Relaxed structures: Ge2Bi2Te5

Biaxial strain was applied to Ge2Bi2Te5 in the (010) plane. Positive strain is tensile. Indices refer to the conventional cell of the ordered crystal (Cm). The atoms and the rest of the lattice relaxed, so that the only stress is the imposed one.

Ge2Bi2Te5 (Cm), unstable to distortion according to a learned potential, relaxed in optB88-vdW (CP2K):
{"group": "Cm", "cell": {"a": 13.936, "b": 6.303, "c": 9.85, "beta": 133.7}, "sites": [["Bi", "2a", 0.1789, 0.5, 0.7903], ["Bi", "2a", 0.3164, 0, 0.2075], ["Ge", "2a", 0.0756, 0, 0.3516], ["Ge", "2a", 0.4829, 0, 0.9721], ["Te", "2a", 0.0049, 0, 0.0096], ["Te", "2a", 0.1123, 0.5, 0.4108], ["Te", "2a", 0.2158, 0, 0.8132], ["Te", "2a", 0.3136, 0.5, 0.2263], ["Te", "2a", 0.3997, 0, 0.6184]]}

Ge2Bi2Te5 (Cm), +1% biaxial strain in the (010) plane, relaxed in PBE (GPAW):
{"group": "Cm", "cell": {"a": 13.965, "b": 6.19, "c": 9.859, "beta": 133.79}, "sites": [["Bi", "2a", 0.1751, 0.5, 0.7821], ["Bi", "2a", 0.3118, 0, 0.2056], ["Ge", "2a", 0.0747, 0, 0.3554], ["Ge", "2a", 0.4877, 0, 0.9756], ["Te", "2a", 0.0078, 0, 0.02], ["Te", "2a", 0.1037, 0.5, 0.4045], ["Te", "2a", 0.2261, 0, 0.8219], ["Te", "2a", 0.312, 0.5, 0.214], ["Te", "2a", 0.4012, 0, 0.621]]}

Ge2Bi2Te5 (Cm), +1% biaxial strain in the (010) plane, relaxed in optB88-vdW (CP2K):
{"group": "Cm", "cell": {"a": 14.074, "b": 6.295, "c": 9.948, "beta": 133.71}, "sites": [["Bi", "2a", 0.1767, 0.5, 0.7872], ["Bi", "2a", 0.3149, 0, 0.205], ["Ge", "2a", 0.0738, 0, 0.3507], ["Ge", "2a", 0.4841, 0, 0.971], ["Te", "2a", 0.0062, 0, 0.0138], ["Te", "2a", 0.1094, 0.5, 0.411], ["Te", "2a", 0.2202, 0, 0.8175], ["Te", "2a", 0.3134, 0.5, 0.2234], ["Te", "2a", 0.4013, 0, 0.6203]]}

Ge2Bi2Te5 (Cm), +2% biaxial strain in the (010) plane, relaxed in PBE (GPAW):
{"group": "Cm", "cell": {"a": 14.103, "b": 6.183, "c": 9.957, "beta": 133.79}, "sites": [["Bi", "2a", 0.1736, 0.5, 0.7802], ["Bi", "2a", 0.3109, 0, 0.2037], ["Ge", "2a", 0.0719, 0, 0.3531], ["Ge", "2a", 0.4885, 0, 0.9742], ["Te", "2a", 0.0094, 0, 0.0238], ["Te", "2a", 0.1008, 0.5, 0.4049], ["Te", "2a", 0.2303, 0, 0.8264], ["Te", "2a", 0.3112, 0.5, 0.2101], ["Te", "2a", 0.4035, 0, 0.6235]]}

Ge2Bi2Te5 (Cm), +2% biaxial strain in the (010) plane, relaxed in optB88-vdW (CP2K):
{"group": "Cm", "cell": {"a": 14.214, "b": 6.286, "c": 10.047, "beta": 133.71}, "sites": [["Bi", "2a", 0.1746, 0.5, 0.7845], ["Bi", "2a", 0.3135, 0, 0.2027], ["Ge", "2a", 0.072, 0, 0.3495], ["Ge", "2a", 0.4852, 0, 0.9701], ["Te", "2a", 0.0077, 0, 0.0178], ["Te", "2a", 0.1066, 0.5, 0.4112], ["Te", "2a", 0.2244, 0, 0.8217], ["Te", "2a", 0.3129, 0.5, 0.22], ["Te", "2a", 0.403, 0, 0.6225]]}

Ge2Bi2Te5 (Cm), +3% biaxial strain in the (010) plane, relaxed in PBE (GPAW):
{"group": "Cm", "cell": {"a": 14.241, "b": 6.176, "c": 10.054, "beta": 133.79}, "sites": [["Bi", "2a", 0.1721, 0.5, 0.7785], ["Bi", "2a", 0.3097, 0, 0.2009], ["Ge", "2a", 0.0693, 0, 0.351], ["Ge", "2a", 0.4892, 0, 0.9727], ["Te", "2a", 0.0109, 0, 0.0274], ["Te", "2a", 0.0981, 0.5, 0.4059], ["Te", "2a", 0.2341, 0, 0.8302], ["Te", "2a", 0.3107, 0.5, 0.2071], ["Te", "2a", 0.4058, 0, 0.6263]]}

Ge2Bi2Te5 (Cm), +3% biaxial strain in the (010) plane, relaxed in optB88-vdW (CP2K):
{"group": "Cm", "cell": {"a": 14.353, "b": 6.277, "c": 10.145, "beta": 133.71}, "sites": [["Bi", "2a", 0.1726, 0.5, 0.7821], ["Bi", "2a", 0.3124, 0, 0.2002], ["Ge", "2a", 0.0701, 0, 0.3481], ["Ge", "2a", 0.4864, 0, 0.9694], ["Te", "2a", 0.0091, 0, 0.0216], ["Te", "2a", 0.1039, 0.5, 0.4116], ["Te", "2a", 0.2285, 0, 0.8256], ["Te", "2a", 0.3124, 0.5, 0.2167], ["Te", "2a", 0.4046, 0, 0.6246]]}

Ge2Bi2Te5 (Cm), +3% biaxial strain in the (010) plane, other dimensions held, relaxed in PBE (GPAW):
{"group": "Cm", "cell": {"a": 14.241, "b": 6.197, "c": 10.054, "beta": 133.79}, "sites": [["Bi", "2a", 0.1727, 0.5, 0.7792], ["Bi", "2a", 0.31, 0, 0.201], ["Ge", "2a", 0.0692, 0, 0.3506], ["Ge", "2a", 0.4889, 0, 0.9728], ["Te", "2a", 0.0107, 0, 0.0271], ["Te", "2a", 0.0979, 0.5, 0.4056], ["Te", "2a", 0.2337, 0, 0.83], ["Te", "2a", 0.3107, 0.5, 0.2068], ["Te", "2a", 0.4063, 0, 0.6269]]}

Ge2Bi2Te5 (Cm), +3% biaxial strain in the (010) plane, other dimensions held, relaxed in optB88-vdW (CP2K):
{"group": "Cm", "cell": {"a": 14.353, "b": 6.303, "c": 10.145, "beta": 133.71}, "sites": [["Bi", "2a", 0.1733, 0.5, 0.783], ["Bi", "2a", 0.3128, 0, 0.2007], ["Ge", "2a", 0.07, 0, 0.3476], ["Ge", "2a", 0.486, 0, 0.9694], ["Te", "2a", 0.0088, 0, 0.0211], ["Te", "2a", 0.1036, 0.5, 0.4112], ["Te", "2a", 0.228, 0, 0.8255], ["Te", "2a", 0.3124, 0.5, 0.2161], ["Te", "2a", 0.4051, 0, 0.6253]]}
